Relaxed structures: Ta2CrAg2

In Ta2CrAg2 at 7.5 GPa, every Ta atom was replaced by Ti or Ru. Each began in the structure of Ta2CrAg2, and the atoms and the lattice relaxed at 7.5 GPa within its symmetry.

Ta2CrAg2 (Fmmm), at 7.5 GPa, spin-polarized, relaxed in PBEsol:
{"group": "Fmmm", "cell": {"a": 3.621, "b": 4.152, "c": 21.198}, "sites": [["Ag", "8i", 0, 0, 0.0941], ["Cr", "4b", 0, 0, 0.5], ["Ta", "8i", 0, 0, 0.3021]]}

Ti2CrAg2 (I4/mmm), at 7.5 GPa, spin-polarized, relaxed in PBEsol:
{"group": "I4/mmm", "cell": {"a": 2.829, "c": 19.331}, "sites": [["Ag", "4e", 0, 0, 0.097], ["Cr", "2b", 0, 0, 0.5], ["Ti", "4e", 0, 0, 0.2981]]}

Ru2CrAg2 (I4/mmm), at 7.5 GPa, relaxed in PBEsol:
{"group": "I4/mmm", "cell": {"a": 2.66, "c": 19.597}, "sites": [["Ag", "4e", 0, 0, 0.099], ["Cr", "2b", 0, 0, 0.5], ["Ru", "4e", 0, 0, 0.2926]]}
